Relaxed structures: SrMgIn3

In SrMgIn3, one In atom in 15 (5-fold site) was replaced by Ag or Pb. All runs used one cell of 25 atoms, in which the atoms and the lattice relaxed.

SrMgIn3 (I-4m2), relaxed in HSE06:
{"group": "I-4m2", "cell": {"a": 4.707, "c": 12.699}, "sites": [["In", "2d", 0, 0.5, 0.75], ["In", "4e", 0, 0, 0.3891], ["Mg", "2c", 0, 0.5, 0.25], ["Sr", "2a", 0, 0, 0]]}

SrMgIn3 (I-4m2), relaxed in HSE12s:
{"group": "I-4m2", "cell": {"a": 4.712, "c": 12.71}, "sites": [["In", "2d", 0, 0.5, 0.75], ["In", "4e", 0, 0, 0.3891], ["Mg", "2c", 0, 0.5, 0.25], ["Sr", "2a", 0, 0, 0]]}

Ag substituting for In (5-fold site) in SrMgIn3 (I-4m2), 1 in 15, relaxed in r2SCAN:
25
Lattice="-6.9713 -2.3479 6.336 2.3166 -7.0223 6.336 6.9713 2.3479 6.336" pbc="T T T"
In -0.034 -2.337 3.148
Mg 2.437 0.004 3.209
In 0.055 0.002 4.925
Sr -2.325 -2.344 6.318
Sr 2.35 -2.321 6.336
Sr 6.942 2.33 6.336
In 4.646 0.004 7.642
In -4.627 -4.678 7.75
In -0.029 -4.683 7.75
In 4.667 -4.678 7.75
In -0.023 -0.009 7.75
Mg 0.003 -7.051 9.49
In 2.319 -4.681 9.49
Mg -0.116 -2.343 9.545
Mg 4.634 -2.311 9.49
In 2.354 -0.002 9.484
In -2.323 -4.617 9.586
In -2.343 -7.033 11.264
Ag -2.325 -2.344 11.262
In 2.266 -2.342 11.261
In 6.98 -2.329 11.264
Sr -0.032 -4.668 12.66
Sr 4.67 -4.694 12.66
Mg 2.319 -4.681 15.806
In -0.011 -7.093 15.922

Ag substituting for In (5-fold site) in SrMgIn3 (I-4m2), 1 in 15, relaxed in PBEsol:
25
Lattice="-6.8989 -2.3234 6.3016 2.2942 -6.9539 6.3016 6.8989 2.3234 6.3016" pbc="T T T"
In -0.03 -2.309 3.125
Mg 2.406 0.002 3.203
In 0.039 0.004 4.904
Sr -2.301 -2.32 6.283
Sr 2.327 -2.299 6.3
Sr 6.87 2.305 6.3
In 4.598 0.003 7.588
In -4.573 -4.628 7.7
In -0.032 -4.631 7.702
In 4.623 -4.64 7.702
In -0.029 -0.013 7.7
Mg -0.004 -6.979 9.432
In 2.296 -4.635 9.437
Mg 4.596 -2.292 9.432
In 2.327 -0.007 9.427
In -2.299 -4.572 9.545
Mg -0.108 -2.319 9.505
In -2.321 -6.972 11.21
Ag -2.301 -2.32 11.205
In 2.259 -2.321 11.206
In 6.913 -2.299 11.21
Sr 4.624 -4.65 12.587
Sr -0.032 -4.621 12.587
Mg 2.296 -4.635 15.717
In -0.009 -7.022 15.847

Ag substituting for In (5-fold site) in SrMgIn3 (I-4m2), 1 in 15, relaxed in HSE06:
25
Lattice="-6.9862 -2.3559 6.3581 2.3199 -7.0411 6.3581 6.9862 2.3559 6.3581" pbc="T T T"
In -0.035 -2.343 3.163
Mg 2.438 0.006 3.215
In 0.057 0.004 4.945
Sr -2.33 -2.351 6.341
Sr 2.353 -2.327 6.36
Sr 6.958 2.338 6.36
In 4.656 0.005 7.676
In -4.64 -4.691 7.775
In -0.029 -4.699 7.772
In 4.674 -4.687 7.772
In -0.021 -0.01 7.775
Mg 0.003 -7.068 9.524
In 2.323 -4.693 9.523
Mg 4.642 -2.318 9.524
In 2.36 -0.002 9.521
In -2.327 -4.633 9.61
Mg -0.113 -2.351 9.573
In -2.354 -7.051 11.304
Ag -2.33 -2.351 11.309
In 2.268 -2.349 11.303
In 6.999 -2.336 11.304
Sr -0.032 -4.683 12.711
Sr 4.677 -4.704 12.711
Mg 2.323 -4.693 15.854
In -0.014 -7.109 15.969

Ag substituting for In (5-fold site) in SrMgIn3 (I-4m2), 1 in 15, relaxed in HSE12s:
25
Lattice="-6.9952 -2.3584 6.3648 2.323 -7.0491 6.3648 6.9952 2.3584 6.3648" pbc="T T T"
In -0.034 -2.347 3.167
Mg 2.442 0.006 3.216
In 0.059 0.004 4.949
Sr -2.334 -2.353 6.347
Sr 2.355 -2.331 6.368
Sr 6.968 2.342 6.368
In 4.662 0.005 7.687
In -4.647 -4.697 7.782
In -0.028 -4.705 7.781
In 4.679 -4.692 7.781
In -0.02 -0.01 7.782
Mg 0.003 -7.077 9.535
In 2.326 -4.699 9.534
Mg 4.648 -2.32 9.535
In 2.362 -0.001 9.532
In -2.331 -4.64 9.617
Mg -0.113 -2.354 9.58
In -2.356 -7.057 11.316
Ag -2.334 -2.353 11.322
In 2.269 -2.351 11.314
In 7.007 -2.34 11.316
Sr -0.031 -4.689 12.725
Sr 4.683 -4.708 12.725
Mg 2.326 -4.699 15.873
In -0.013 -7.115 15.982

Pb substituting for In (5-fold site) in SrMgIn3 (I-4m2), 1 in 15, relaxed in r2SCAN:
25
Lattice="-7.0893 -2.3641 6.335 2.3562 -7.0715 6.335 7.0893 2.3641 6.335" pbc="T T T"
Sr 0.003 -0.002 0.005
In 0.024 -2.366 3.191
Mg 2.332 -0.002 3.151
In -0.008 -0.004 4.928
Sr -2.364 -2.36 6.335
Sr 2.358 -2.354 6.34
In -4.743 -4.721 7.736
In 0.014 -4.712 7.744
In 4.703 -4.715 7.744
In 0.014 0.002 7.736
In 4.725 0.004 7.827
In -2.368 -4.796 9.426
Mg -0.002 -7.054 9.523
In 2.358 -4.714 9.52
Mg 0.029 -2.353 9.486
Mg 4.718 -2.374 9.523
In 2.337 0.011 9.526
Pb -2.364 -2.36 11.247
In -2.375 -7.07 11.27
In 2.368 -2.352 11.263
In 7.091 -2.357 11.27
Sr -0.005 -4.713 12.666
Sr 4.721 -4.714 12.666
In -0.005 -6.995 15.761
Mg 2.358 -4.714 15.842

Pb substituting for In (5-fold site) in SrMgIn3 (I-4m2), 1 in 15, relaxed in PBEsol:
25
Lattice="-6.9947 -2.3359 6.3303 2.3283 -6.9979 6.3303 6.9947 2.3359 6.3303" pbc="T T T"
Sr 0.005 -0.004 0.007
Mg 2.303 -0.002 3.134
In 0.019 -2.344 3.202
In -0.001 -0.002 4.935
Sr -2.332 -2.334 6.331
Sr 2.325 -2.328 6.337
In -4.69 -4.676 7.721
In 0.022 -4.67 7.726
In 4.637 -4.659 7.726
In 0.025 0.008 7.721
In 4.662 0.002 7.815
In -2.336 -4.736 9.411
Mg 0.003 -6.982 9.517
In 2.329 -4.665 9.518
Mg 0.027 -2.33 9.464
Mg 4.656 -2.348 9.517
In 2.311 0.012 9.533
In -2.343 -6.982 11.27
Pb -2.332 -2.334 11.251
In 2.331 -2.33 11.266
In 7.002 -2.348 11.27
Sr -0.004 -4.666 12.662
Sr 4.663 -4.664 12.662
In 0 -6.93 15.742
Mg 2.329 -4.665 15.826

Pb substituting for In (5-fold site) in SrMgIn3 (I-4m2), 1 in 15, relaxed in HSE06:
25
Lattice="-7.1136 -2.3713 6.3469 2.3614 -7.0846 6.3469 7.1136 2.3713 6.3469" pbc="T T T"
Sr 0.004 -0.001 0.006
In 0.022 -2.372 3.192
Mg 2.341 -0.002 3.161
In -0.008 -0.006 4.938
Sr -2.373 -2.365 6.346
Sr 2.364 -2.358 6.353
In -4.758 -4.733 7.749
In 0.012 0.002 7.749
In 0.01 -4.723 7.759
In 4.719 -4.721 7.759
In 4.74 0.006 7.832
In -2.378 -4.804 9.448
Mg -0.004 -7.07 9.543
In 2.364 -4.722 9.536
Mg 0.027 -2.358 9.508
Mg 4.732 -2.374 9.543
In 2.345 0.013 9.539
In -2.385 -7.085 11.293
Pb -2.373 -2.365 11.268
In 2.375 -2.354 11.284
In 7.114 -2.359 11.293
Sr -0.005 -4.722 12.686
Sr 4.734 -4.722 12.686
In -0.007 -7.012 15.795
Mg 2.364 -4.722 15.875

Pb substituting for In (5-fold site) in SrMgIn3 (I-4m2), 1 in 15, relaxed in HSE12s:
25
Lattice="-7.1197 -2.3731 6.3512 2.3646 -7.0936 6.3512 7.1197 2.3731 6.3512" pbc="T T T"
Sr 0.003 -0.002 0.006
In 0.023 -2.375 3.194
Mg 2.344 -0.002 3.164
In -0.009 -0.005 4.941
Sr -2.375 -2.368 6.351
Sr 2.367 -2.361 6.357
In -4.761 -4.738 7.754
In 0.01 -4.728 7.764
In 4.724 -4.728 7.764
In 0.011 0.002 7.754
In 4.745 0.005 7.837
Mg -0.003 -7.079 9.548
In -2.379 -4.809 9.455
In 2.367 -4.728 9.543
Mg 0.026 -2.361 9.515
Mg 4.738 -2.377 9.548
In 2.347 0.012 9.545
In -2.387 -7.094 11.301
Pb -2.375 -2.368 11.276
In 2.379 -2.357 11.292
In 7.121 -2.363 11.301
Sr -0.005 -4.727 12.695
Sr 4.74 -4.73 12.695
In -0.006 -7.021 15.807
Mg 2.367 -4.728 15.885
